Relaxed structures: IrCoCu2Al6

The amount of Ni in IrCoCu2Al6 was varied, by putting it in place of one Cu atom (next to 8 Al and 3 Co) in cells of 40 and 20 atoms. In each cell the atoms and the lattice relaxed.

IrCoCu2Al6 (P3m1), relaxed in mBEEF (VASP):
{"group": "P3m1", "cell": {"a": 4.078, "c": 9.997}, "sites": [["Al", "1a", 0, 0, 0.33], ["Al", "1a", 0, 0, 0.8098], ["Al", "1b", "1/3", "2/3", 0.1793], ["Al", "1b", "1/3", "2/3", 0.6748], ["Al", "1c", "2/3", "1/3", 0.5262], ["Al", "1c", "2/3", "1/3", 0.9789], ["Co", "1a", 0, 0, 0.5664], ["Cu", "1a", 0, 0, 0.0789], ["Cu", "1b", "1/3", "2/3", 0.4277], ["Ir", "1b", "1/3", "2/3", 0.928]]}

Ni substituting for Cu (next to 8 Al and 3 Co) in IrCoCu2Al6 (P3m1), 12.5% Ni, relaxed in r2SCAN (our DFT code):
{"group": "P3m1", "cell": {"a": 8.176, "c": 10.035}, "sites": [["Al", "1a", 0, 0, 0.1828], ["Al", "1a", 0, 0, 0.6714], ["Al", "1b", "1/3", "2/3", 0.33], ["Al", "1b", "1/3", "2/3", 0.8097], ["Al", "1c", "2/3", "1/3", 0.5273], ["Al", "1c", "2/3", "1/3", 0.9771], ["Al", "3d", 0.001, 0.5005, 0.6736], ["Al", "3d", 0.1646, 0.3291, 0.5214], ["Al", "3d", 0.1666, 0.3333, 0.9792], ["Al", "3d", 0.3245, 0.1622, 0.332], ["Al", "3d", 0.3329, 0.1665, 0.8096], ["Al", "3d", 0.5011, 0.0023, 0.1801], ["Co", "1b", "1/3", "2/3", 0.5656], ["Co", "3d", 0.3347, 0.1674, 0.5676], ["Cu", "1b", "1/3", "2/3", 0.0822], ["Cu", "3d", 0.334, 0.167, 0.0818], ["Cu", "3d", 0.5003, 0.0006, 0.4263], ["Ir", "1a", 0, 0, 0.9291], ["Ir", "3d", 0.0004, 0.5002, 0.9281], ["Ni", "1a", 0, 0, 0.4254]]}

Ni substituting for Cu (next to 8 Al and 3 Co) in IrCoCu2Al6 (P3m1), 12.5% Ni, relaxed in PBEsol (our DFT code):
{"group": "P3m1", "cell": {"a": 8.163, "c": 10.023}, "sites": [["Al", "1a", 0, 0, 0.1828], ["Al", "1a", 0, 0, 0.6714], ["Al", "1b", "1/3", "2/3", 0.3295], ["Al", "1b", "1/3", "2/3", 0.8096], ["Al", "1c", "2/3", "1/3", 0.5264], ["Al", "1c", "2/3", "1/3", 0.9783], ["Al", "3d", 0.001, 0.5005, 0.6737], ["Al", "3d", 0.1647, 0.3293, 0.5208], ["Al", "3d", 0.1667, 0.3333, 0.9809], ["Al", "3d", 0.3247, 0.1624, 0.3315], ["Al", "3d", 0.3329, 0.1664, 0.8095], ["Al", "3d", 0.5012, 0.0024, 0.1804], ["Co", "1b", "1/3", "2/3", 0.5654], ["Co", "3d", 0.3347, 0.1674, 0.5674], ["Cu", "1b", "1/3", "2/3", 0.0815], ["Cu", "3d", 0.334, 0.167, 0.081], ["Cu", "3d", 0.5003, 0.0007, 0.4267], ["Ir", "1a", 0, 0, 0.929], ["Ir", "3d", 0.0004, 0.5002, 0.9282], ["Ni", "1a", 0, 0, 0.4257]]}

Ni substituting for Cu (next to 8 Al and 3 Co) in IrCoCu2Al6 (P3m1), 12.5% Ni, relaxed in r2SCAN+rVV10 (our DFT code):
{"group": "P3m1", "cell": {"a": 8.16, "c": 10.02}, "sites": [["Al", "1a", 0, 0, 0.1829], ["Al", "1a", 0, 0, 0.6714], ["Al", "1b", "1/3", "2/3", 0.3298], ["Al", "1b", "1/3", "2/3", 0.8097], ["Al", "1c", "2/3", "1/3", 0.5269], ["Al", "1c", "2/3", "1/3", 0.9778], ["Al", "3d", 0.001, 0.5005, 0.6736], ["Al", "3d", 0.1646, 0.3292, 0.5211], ["Al", "3d", 0.1666, 0.3333, 0.9801], ["Al", "3d", 0.3247, 0.1623, 0.3318], ["Al", "3d", 0.3329, 0.1664, 0.8095], ["Al", "3d", 0.5012, 0.0023, 0.1803], ["Co", "1b", "1/3", "2/3", 0.5655], ["Co", "3d", 0.3347, 0.1673, 0.5675], ["Cu", "1b", "1/3", "2/3", 0.082], ["Cu", "3d", 0.3341, 0.167, 0.0815], ["Cu", "3d", 0.5003, 0.0006, 0.4264], ["Ir", "1a", 0, 0, 0.9291], ["Ir", "3d", 0.0004, 0.5002, 0.9281], ["Ni", "1a", 0, 0, 0.4254]]}

Ni substituting for Cu (next to 8 Al and 3 Co) in IrCoCu2Al6 (P3m1), 12.5% Ni, relaxed in mBEEF (VASP):
{"group": "P3m1", "cell": {"a": 8.136, "c": 9.995}, "sites": [["Al", "1a", 0, 0, 0.1821], ["Al", "1a", 0, 0, 0.6713], ["Al", "1b", "1/3", "2/3", 0.3308], ["Al", "1b", "1/3", "2/3", 0.8106], ["Al", "1c", "2/3", "1/3", 0.5275], ["Al", "1c", "2/3", "1/3", 0.9764], ["Al", "3d", 0.0018, 0.5009, 0.6744], ["Al", "3d", 0.1646, 0.3292, 0.5199], ["Al", "3d", 0.1667, 0.3334, 0.9813], ["Al", "3d", 0.3248, 0.1624, 0.3313], ["Al", "3d", 0.3322, 0.1661, 0.8097], ["Al", "3d", 0.5014, 0.0028, 0.1803], ["Co", "1b", "1/3", "2/3", 0.5659], ["Co", "3d", 0.3345, 0.1673, 0.5677], ["Cu", "1b", "1/3", "2/3", 0.0838], ["Cu", "3d", 0.3362, 0.1681, 0.079], ["Cu", "3d", 0.5015, 0.003, 0.4275], ["Ir", "1a", 0, 0, 0.9292], ["Ir", "3d", 0.0008, 0.5004, 0.9281], ["Ni", "1a", 0, 0, 0.425]]}

Ni substituting for Cu (next to 8 Al and 3 Co) in IrCoCu2Al6 (P3m1), 12.5% Ni, relaxed in HSE06 (our DFT code):
{"group": "P3m1", "cell": {"a": 8.176, "c": 10.066}, "sites": [["Al", "1a", 0, 0, 0.1824], ["Al", "1a", 0, 0, 0.6718], ["Al", "1b", "1/3", "2/3", 0.3318], ["Al", "1b", "1/3", "2/3", 0.8084], ["Al", "1c", "2/3", "1/3", 0.5322], ["Al", "1c", "2/3", "1/3", 0.9713], ["Al", "3d", 0.0016, 0.5008, 0.6746], ["Al", "3d", 0.1642, 0.3283, 0.5252], ["Al", "3d", 0.1666, 0.3333, 0.974], ["Al", "3d", 0.3227, 0.1613, 0.3341], ["Al", "3d", 0.3326, 0.1663, 0.8078], ["Al", "3d", 0.5013, 0.0026, 0.1794], ["Co", "1b", "1/3", "2/3", 0.5658], ["Co", "3d", 0.3347, 0.1674, 0.5677], ["Cu", "1b", "1/3", "2/3", 0.0812], ["Cu", "3d", 0.3341, 0.1671, 0.0808], ["Cu", "3d", 0.5004, 0.0009, 0.4274], ["Ir", "1a", 0, 0, 0.9299], ["Ir", "3d", 0.0004, 0.5002, 0.9287], ["Ni", "1a", 0, 0, 0.4261]]}

Ni substituting for Cu (next to 8 Al and 3 Co) in IrCoCu2Al6 (P3m1), 25% Ni, relaxed in r2SCAN (our DFT code):
20
Lattice="2.0427 -3.5381 0 -4.0854 0 0 0 0 -20.0162" pbc="T T T"
Al 0 -2.359 -19.833
Ir -2.043 -1.179 -19.312
Al 0 0 -18.136
Al -2.043 -1.179 -16.766
Co 0 0 -15.687
Al 0 -2.359 -15.295
Cu -2.043 -1.179 -14.282
Al 0 0 -13.32
Al -2.043 -1.179 -11.804
Cu 0 0 -10.823
Al 0 -2.359 -9.784
Ir -2.043 -1.179 -9.282
Al 0 0 -8.089
Al -2.043 -1.179 -6.693
Co 0 0 -5.69
Al 0 -2.359 -5.098
Ni -2.043 -1.179 -4.259
Al 0 0 -3.333
Al -2.043 -1.179 -1.859
Cu 0 0 -0.825

Ni substituting for Cu (next to 8 Al and 3 Co) in IrCoCu2Al6 (P3m1), 25% Ni, relaxed in PBEsol (our DFT code):
20
Lattice="2.0399 -3.5331 0 -4.0797 0 0 0 0 -19.9906" pbc="T T T"
Al 0 -2.355 -19.823
Ir -2.04 -1.178 -19.288
Al 0 0 -18.11
Al -2.04 -1.178 -16.745
Co 0 0 -15.665
Al 0 -2.355 -15.267
Cu -2.04 -1.178 -14.267
Al 0 0 -13.298
Al -2.04 -1.178 -11.792
Cu 0 0 -10.801
Al 0 -2.355 -9.788
Ir -2.04 -1.178 -9.27
Al 0 0 -8.079
Al -2.04 -1.178 -6.686
Co 0 0 -5.681
Al 0 -2.355 -5.088
Ni -2.04 -1.178 -4.257
Al 0 0 -3.324
Al -2.04 -1.178 -1.857
Cu 0 0 -0.816

Ni substituting for Cu (next to 8 Al and 3 Co) in IrCoCu2Al6 (P3m1), 25% Ni, relaxed in r2SCAN+rVV10 (our DFT code):
20
Lattice="2.0387 -3.5311 0 -4.0773 0 0 0 0 -19.9895" pbc="T T T"
Al 0 -2.354 -19.814
Ir -2.039 -1.177 -19.286
Al 0 0 -18.111
Al -2.039 -1.177 -16.743
Co 0 0 -15.665
Al 0 -2.354 -15.271
Cu -2.039 -1.177 -14.264
Al 0 0 -13.3
Al -2.039 -1.177 -11.79
Cu 0 0 -10.806
Al 0 -2.354 -9.78
Ir -2.039 -1.177 -9.27
Al 0 0 -8.078
Al -2.039 -1.177 -6.685
Co 0 0 -5.682
Al 0 -2.354 -5.09
Ni -2.039 -1.177 -4.253
Al 0 0 -3.327
Al -2.039 -1.177 -1.856
Cu 0 0 -0.821

Ni substituting for Cu (next to 8 Al and 3 Co) in IrCoCu2Al6 (P3m1), 25% Ni, relaxed in mBEEF (VASP):
20
Lattice="2.0338 -3.5226 0 -4.0676 0 0 0 0 -19.9119" pbc="T T T"
Al 0 -2.348 -19.745
Ir -2.034 -1.174 -19.212
Al 0 0 -18.045
Al -2.034 -1.174 -16.683
Co 0 0 -15.607
Al 0 -2.348 -15.202
Cu -2.034 -1.174 -14.209
Al 0 0 -13.247
Al -2.034 -1.174 -11.741
Cu 0 0 -10.752
Al 0 -2.348 -9.751
Ir -2.034 -1.174 -9.233
Al 0 0 -8.052
Al -2.034 -1.174 -6.661
Co 0 0 -5.664
Al 0 -2.348 -5.066
Ni -2.034 -1.174 -4.24
Al 0 0 -3.316
Al -2.034 -1.174 -1.848
Cu 0 0 -0.8

Ni substituting for Cu (next to 8 Al and 3 Co) in IrCoCu2Al6 (P3m1), 25% Ni, relaxed in HSE06 (our DFT code):
20
Lattice="2.0408 -3.5347 0 -4.0816 0 0 0 0 -20.093" pbc="T T T"
Al 0 -2.356 -19.866
Ir -2.041 -1.178 -19.394
Al 0 0 -18.191
Al -2.041 -1.178 -16.845
Co 0 0 -15.749
Al 0 -2.356 -15.397
Cu -2.041 -1.178 -14.351
Al 0 0 -13.393
Al -2.041 -1.178 -11.841
Cu 0 0 -10.854
Al 0 -2.356 -9.764
Ir -2.041 -1.178 -9.324
Al 0 0 -8.096
Al -2.041 -1.178 -6.715
Co 0 0 -5.712
Al 0 -2.356 -5.146
Ni -2.041 -1.178 -4.277
Al 0 0 -3.368
Al -2.041 -1.178 -1.87
Cu 0 0 -0.825
